Hexagonal NbMo3S4Se4 from first principles

The starting structure is that of MoS2 (P6_3/mmc), with 1/2 of the S replaced by Se and 1/4 of the Mo replaced by Nb in one ordered arrangement.

r2SCAN+D3(BJ): meta-GGA DFT (VASP), gave the structure
HSE06+D3(BJ): hybrid DFT (VASP), at the r2SCAN+D3(BJ) geometry

Computing times, on virtual CPUs of a shared Intel Xeon server
Method | k-points | One run
r2SCAN+D3(BJ) (VASP) | 12×12×2 | not given
r2SCAN+D3(BJ) (GPAW) | 12×12×2 | 3.8 min on 8 CPUs
v2-sregTM (VASP) | 12×12×2 | not given
LAK (VASP) | 12×12×2 | not given
HSE06+D3(BJ) (VASP) | 12×12×2 | not given
One run is the wall time to compute the 12-atom cell from scratch, at fixed geometry with those k-points, plus any analysis of its bands, orbitals and charges, which differs between methods. HSE06+D3(BJ) (VASP) takes its exact exchange from every second k-point along each axis.

The formation energy's elemental references include the S8 molecule. HSE06+D3(BJ) tends to make a metal's bands too wide and its moments too large, so a GGA is often nearer to measurement. The density of states is a broadened average over interpolated bands, and can be 20% or more from the value at the Fermi level itself.

The crystal is hexagonal (P-6m2). Its primitive cell in POSCAR format:
NbMo3S4Se4
1.0
3.2715 0 0
-1.6358 2.8332 0
0 0 25.1555
S Se Nb Mo
4 4 1 3
Direct
0.6667 0.3333 0.1804
0.3333 0.6667 0.0605
0.3333 0.6667 0.9395
0.6667 0.3333 0.8196
0.6667 0.3333 0.307
0.6667 0.3333 0.693
0.3333 0.6667 0.5686
0.3333 0.6667 0.4314
0.6667 0.3333 0.5
0.6667 0.3333 0
0.3333 0.6667 0.2402
0.3333 0.6667 0.7598

Property | r2SCAN+D3(BJ) | HSE06+D3(BJ)
Formation energy (eV/atom) | −0.926 | n/a
Volume per atom (Å³) | 19.43 | n/a
Density of states within 0.4 eV of E_F (states/eV per atom) | 0.21 | 0.16

It has no band gap in r2SCAN+D3(BJ), and the states at the Fermi level are mainly Nb d and Se p. It has none in HSE06+D3(BJ) either. The tight-binding model GFN1-xTB disagrees on the density of states within 0.4 eV of E_F, giving 0.38 states/eV per atom.